Computed properties of CaCr2B6 (Immm)

The starting structure is a calculated one from the Open Quantum Materials Database.

r2SCAN: meta-GGA DFT (our DFT code), gave the structure
HSE06: hybrid DFT (our DFT code), relaxed for itself
PBEsol: plane-wave DFT (our DFT code), relaxed for itself
MACE-MPA-0: machine-learned potential, relaxed for itself

Computing times, on virtual CPUs of a shared AMD EPYC server
Method | k-points | One run
r2SCAN (our DFT code) | 12×12×12 | 1.7 min on 1 CPU
PBEsol (our DFT code) | 12×12×12 | 66 s on 1 CPU
OFR2 (VASP) | 12×12×12 | not given
r2SCAN+rVV10 (our DFT code) | 12×12×12 | 54 s on 1 CPU
HSE06 (our DFT code) | 11×11×11 | 38 s on 12 CPUs
MACE-MPA-0 | n/a | under 1 s on 1 CPU
PBEsol+DMFT (w2dynamics) | 12×12×12 | not given
One run is the wall time to compute the 9-atom cell from scratch, at fixed geometry with those k-points, plus any analysis of its bands, orbitals and charges, which differs between methods. DMFT's k-points and times are for primitive cells, which can have fewer atoms, and one run covers its bands and all the iterations of its loop.

The properties listed below are for a state with no moment on Cr. HSE06 tends to make a metal's bands too wide and its moments too large, so a GGA is often nearer to measurement. The density of states is a broadened average over interpolated bands, and can be 20% or more from the value at the Fermi level itself.

{"space_group": "Immm (No. 71)", "abc_angstrom": [3.029, 6.556, 8.269], "angles": [90, 90, 90], "sites": [["B", "4h", 0, 0.1365, 0.5], ["B", "8l", 0, 0.236, 0.3026], ["Ca", "2a", 0, 0, 0], ["Cr", "4j", 0, 0.5, 0.1572]]}

Property | r2SCAN | HSE06 | PBEsol | MACE-MPA-0
Formation energy (eV/atom) | −0.429 | −0.205 | −0.493 | −0.429
Volume per atom (Å³) | 9.12 | 9.00 | 9.01 | 9.16
Bulk modulus (GPa) | 222 | n/a | 223 | 231
Density of states within 0.4 eV of E_F (states/eV per atom) | 0.42 | 0.31 | 0.43 | n/a
Shear modulus (GPa) | 170 | n/a | 167 | 151
Debye temperature from elasticity (K) | 998 | n/a | 988 | 945

It has no band gap in r2SCAN, and the states at the Fermi level are mainly Cr d and B p. It has none in HSE06 either. Dynamical mean-field theory (PBEsol+DMFT in w2dynamics; U = 4.5 eV and J = 0.7 eV on Cr d) describes the paramagnet at 600 K. Such results depend on U and J. The paramagnet is a Fermi liquid. It has a mass enhancement of 1.2 and no large unscreened d moment.

At 0 K, PBEsol finds no imaginary vibration at the zone centre.